Crystal record: Y6ZnGeN8 (P-42m)

This crystal was modelled from Sc6ZnGeN8 (P-42m; itself made from GaAl3N4 by substitution) by replacing Sc by Y.

How was it computed?
The geometry is from r2SCAN (our DFT code, 500 eV cutoff) under symmetry constraints. Single-point runs followed with G0W0@HSE06 (VASP).

Computing times, on virtual CPUs of a shared AMD EPYC server
Method | k-points | One run
r2SCAN (our DFT code) | 6×6×3 | 75 s on 1 CPU
r2SCAN+D3(BJ) (our DFT code) | 6×6×3 | 44 s on 1 CPU
Hartree-Fock (VASP) | 3×3×2 | not given
HSE06 (our DFT code) | 3×3×2 | 67 s on 1 CPU
G0W0@HSE06 (VASP) | 3×3×1 | not given
evGW0@PBEsol (VASP) | 3×3×1 | not given
One run is the wall time to compute the 16-atom cell from scratch, at fixed geometry with those k-points, plus any analysis of its bands, orbitals and charges, which differs between methods.

The G0W0@HSE06 gap is rough, as its basis and k-mesh aren't fully converged. For the thermal conductivity, force constants were fitted to randomly displaced supercells, with k-meshes of their own, for the phonons' Boltzmann equation with three-phonon, four-phonon and isotope scattering. The crystal is perfect, ordered and at its 0 K volume, and conduction and scattering by electrons are left out. With r2SCAN or PBEsol, half of about 90 measured crystals came within a fifth and nine in ten within a factor of 2, not counting the softest and most anharmonic, for which no value is given. Heat that tunnels between modes is added, by Wigner's formula. Where vibrations are sensitive to thermal motion, as here, PBEsol has typically come out a sixth too low. A learned potential lacks long-range dipole forces, and is typically 10 to 25% from DFT.

Where are the atoms?
data_Y6ZnGeN8
_symmetry_space_group_name_H-M 'P-42m'
_symmetry_Int_Tables_number 111
_cell_length_a 5.106
_cell_length_b 5.106
_cell_length_c 10.102
_cell_angle_alpha 90
_cell_angle_beta 90
_cell_angle_gamma 90
loop_
_atom_site_label
_atom_site_fract_x
_atom_site_fract_y
_atom_site_fract_z
N1 0.2448 0.7552 0.127
N2 0.2218 0.2218 0.3944
Y1 0 0.5 0.2519
Y2 0.5 0.5 0.5
Y3 0.5 0.5 0
Zn1 0 0 0
Ge1 0 0 0.5

What does the calculation predict?
Band gap (eV): r2SCAN gives 0.80, G0W0@HSE06 gives 1.46
Formation energy (eV/atom): r2SCAN gives −1.199
Volume per atom (Å³): r2SCAN gives 16.46
Mean lattice thermal conductivity at 300 K (W/(m K)): r2SCAN gives 4.7

In r2SCAN the gap is direct; the valence edge is mainly N p. The self-consistent evGW0@PBEsol in the program VASP gives a band gap of 1.18 eV. Hartree-Fock typically makes a semiconductor's gap 5.9 eV too wide. Hartree-Fock in the program VASP disagrees on the band gap, giving 7.95 eV. Local-orbital vdW-DF-C09 in the program SIESTA disagrees on the band gap, giving 0.35 eV.

What is known of its stability?
At 0 K, r2SCAN finds no imaginary vibration at the zone centre.